Triclinic Ba2Si3Ge from first principles

Ba2Si3Ge was built from BaGe2 (I41/amd) by replacing 75% of the Ge by Si in an ordered pattern, then rearranging the Si and Ge atoms into a pattern of space group P-1.

Structure relaxed by PBEsol in the program VASP. Relaxed separately: the machine-learned potential SevenNet-0.

Computing times, on virtual CPUs of a shared server
Method | k-points | One run
PBEsol (VASP) | 5×5×5 | 3.3 min on 4 CPUs
SevenNet-0 | n/a | under 1 s on 1 CPU
One run is the wall time to compute the 12-atom cell from scratch, at fixed geometry with those k-points, plus any analysis of its bands, orbitals and charges, which differs between methods.

The density of states is a broadened average over interpolated bands, and can be 20% or more from the value at the Fermi level itself. The k-mesh alone can make changes of about 3% in the density of states, so its trend here is hardly resolved.

{"space_group": "P-1 (No. 2)", "abc_angstrom": [6.562, 6.563, 7.801], "angles": [89.44, 65.67, 88.14], "sites": [["Si", "2i", 0.1713, 0.874, 0.4135], ["Si", "2i", 0.6596, 0.3723, 0.4235], ["Si", "2i", 0.342, 0.8804, 0.0833], ["Ge", "2i", 0.8197, 0.3658, 0.0873], ["Ba", "2i", 0.2435, 0.3755, 0.2529], ["Ba", "2i", 0.2467, 0.1282, 0.7494]]}

Property | Method and value
Formation energy (eV/atom) | PBEsol gives −0.423, SevenNet-0 gives −0.439
Volume per atom (Å³) | PBEsol gives 25.49, SevenNet-0 gives 27.06
Bulk modulus (GPa) | SevenNet-0 gives 40
Density of states within 0.4 eV of E_F (states/eV per atom) | PBEsol gives 0.34

It has no band gap in PBEsol.

At 0 K, SevenNet-0 finds no imaginary vibration in a supercell of 48 atoms.